Relaxed structures: In2V2O7

Films of In2V2O7 with (110) faces were cut to different thicknesses. Each has the bulk's composition, and bare surfaces. Indices refer to the conventional cell of the ordered crystal (C2/m). The in-plane lattice was held at the bulk's, and all atoms relaxed.

In2V2O7 (C2/m), spin-polarized, relaxed in r2SCAN:
{"group": "C2/m", "cell": {"a": 6.349, "b": 9.128, "c": 5.135, "beta": 100.09}, "sites": [["In", "4g", 0, 0.313, 0], ["O", "2c", 0, 0, 0.5], ["O", "4i", 0.0731, 0.5, 0.2759], ["O", "8j", 0.2293, 0.1665, 0.2075], ["V", "4i", 0.2495, 0, 0.3982]]}

The (110) surface of In2V2O7 (C2/m), 5.1 Å film, spin-polarized, relaxed in PBEsol:
11
Lattice="5.1353 -0.0001 0 -0.5482 5.5324 0 0 0 17.4073" pbc="T T F"
O 1.493 1.567 6.511
O 3.387 3.733 6.49
In -0.263 5.303 7.15
V 2.287 2.795 7.359
O 1.111 3.91 8.12
O 3.116 2.032 8.704
O -0.015 0.154 9.287
V 3.944 1.269 10.049
In 0.811 4.293 10.257
O 2.844 0.331 10.918
O 4.738 2.497 10.896

The (110) surface of In2V2O7 (C2/m), 5.1 Å film, spin-polarized, relaxed in r2SCAN (doubtful):
11
Lattice="5.134 -0.0037 0 -0.5519 5.532 0 0 0 17.4073" pbc="T T F"
O 1.481 1.559 6.524
O 3.404 3.729 6.504
In -0.274 5.311 7.147
V 2.28 2.799 7.358
O 1.118 3.924 8.106
O 3.114 2.03 8.704
O 5.109 0.135 9.301
V 3.947 1.26 10.049
In 0.816 4.283 10.26
O 2.823 0.33 10.904
O 4.746 2.5 10.883

The (110) surface of In2V2O7 (C2/m), 10.3 Å film, spin-polarized, relaxed in PBEsol:
22
Lattice="5.1353 -0.0001 0 -0.5482 5.5324 0 0 0 22.5529" pbc="T T F"
O 2.865 4.114 6.299
In -0.19 5.377 6.413
O 1.101 2.071 6.64
V 2.135 3.119 7.39
O 3.406 2.166 8.34
O 1.302 4.088 8.557
O 4.668 0.011 9.245
V 3.789 1.333 9.758
In 0.481 4.43 10.359
O 2.31 0.798 10.571
O 4.796 2.411 10.746
O 1.983 3.685 11.807
O 4.47 5.298 11.982
In 1.163 1.666 12.194
V 2.99 4.763 12.795
O 2.66 0.553 13.308
O 0.342 2.008 13.996
O 3.373 3.93 14.213
V 4.644 2.977 15.162
O 0.544 4.025 15.912
In 1.834 0.719 16.14
O 3.914 1.982 16.254

The (110) surface of In2V2O7 (C2/m), 10.3 Å film, spin-polarized, relaxed in r2SCAN:
22
Lattice="5.134 -0.0037 0 -0.5519 5.532 0 0 0 22.5529" pbc="T T F"
In -0.082 5.36 5.998
O 2.793 4.112 6.296
O 1.202 1.928 6.642
V 2.129 3.085 7.388
O 3.46 2.248 8.368
O 1.189 4.004 8.509
O 4.613 0.016 9.316
V 3.768 1.364 9.776
In 0.474 4.432 10.338
O 2.257 0.834 10.528
O 4.772 2.404 10.805
O 2.002 3.687 11.748
O 4.517 5.256 12.025
In 1.165 1.662 12.215
V 3.005 4.727 12.777
O 2.713 0.542 13.237
O 0.45 2.09 14.044
O 3.313 3.842 14.184
V 4.644 3.006 15.165
O 0.437 4.166 15.911
O 3.98 1.978 16.257
In 1.721 0.734 16.555

The (110) surface of In2V2O7 (C2/m), 15.4 Å film, spin-polarized, relaxed in PBEsol:
33
Lattice="5.1353 -0.0001 0 -0.5482 5.5324 0 0 0 27.6985" pbc="T T F"
O 3.085 3.863 6.359
In -0.224 5.401 6.641
O 1.049 2.108 6.754
V 2.157 3.097 7.478
O 1.351 4.32 8.443
O 3.159 2.108 8.661
O 4.74 0.053 9.106
V 3.87 1.245 9.922
In 0.515 4.46 10.292
O 4.864 2.487 10.721
O 2.48 0.616 10.891
O 4.943 0.032 11.713
O 1.902 3.66 11.805
In 1.107 1.733 12.243
V 2.889 4.958 12.565
O 2.476 0.603 13.519
O 3.664 4.064 13.849
O 0.265 1.993 14.179
V 4.439 3.17 15.133
In 1.633 0.863 15.455
O 0.291 4.468 15.893
O 2.932 2.563 15.986
O 0.261 1.98 16.807
O 3.011 0.109 16.977
In 1.677 3.668 17.406
V 4.006 1.351 17.777
O 3.136 2.543 18.592
O 4.717 0.487 19.037
O 0.842 3.808 19.256
V 0.035 5.031 20.22
O 1.691 0.488 20.945
In 2.416 2.727 21.057
O 4.243 4.265 21.34
